Crystal record: Na2La2Si3O10 (I4/mmm)

Na2La2Si3O10 was modelled from Na2La2Ti3O10 (I4/mmm) by replacing Ti by Si.

How was it computed?
The geometry is from r2SCAN (our DFT code, 500 eV cutoff) under symmetry constraints. Single-point runs followed with the hybrid B3LYP (our DFT code).

Computing times, on virtual CPUs of a shared Intel Xeon (Granite Rapids) server
Method | k-points | One run
r2SCAN (our DFT code) | 5×5×5 | 67 s on 1 CPU
r2SCAN (VASP) | 5×5×5 | not given
r2SCAN+D3(BJ) (our DFT code) | 5×5×5 | 58 s on 1 CPU
B3LYP (our DFT code) | 3×3×3 | 2 min on 1 CPU
One run is the wall time to compute the 17-atom cell from scratch, at fixed geometry with those k-points, plus any analysis of its bands, orbitals and charges, which differs between methods.

The B3LYP k-mesh misses a band edge, which was reached by a step of 0.48 eV along the r2SCAN bands.

What does the calculation predict?
Method | Band gap (eV) | Formation energy (eV/atom) | Volume per atom (Å³)
r2SCAN | 3.38 | −2.952 | 10.75
B3LYP | 4.83 | n/a | n/a

In r2SCAN the gap is indirect; the valence edge is mainly O p; the conduction edge is mainly La d.

What is known of its stability?
At 0 K, PBEsol in our DFT code finds no imaginary vibration at the zone centre, though the machine-learned potential SevenNet-l3i5+D3(BJ) finds it unstable, with imaginary vibration in a supercell of 68 atoms (down to 188i cm⁻¹).

Where are the atoms?
The crystal is tetragonal (I4/mmm). Its primitive cell in POSCAR format:
Na2La2Si3O10
1.0
0 -3.5273 0
-3.5273 0 0
1.7636 -1.7636 -14.6858
O Na Si La
10 2 3 2
Direct
0.3645 0.1355 0.2709
0.8645 0.6355 0.2709
0.6355 0.8645 0.7291
0.1355 0.3645 0.7291
0.7932 0.2068 0.4135
0.2068 0.7932 0.5865
0.5 0 0
0.0607 0.9393 0.8787
0.9393 0.0607 0.1213
0 0.5 0
0.7155 0.2845 0.569
0.2845 0.7155 0.431
0.8475 0.1525 0.3051
0.1525 0.8475 0.6949
0 0 0
0.5729 0.4271 0.8541
0.4271 0.5729 0.1459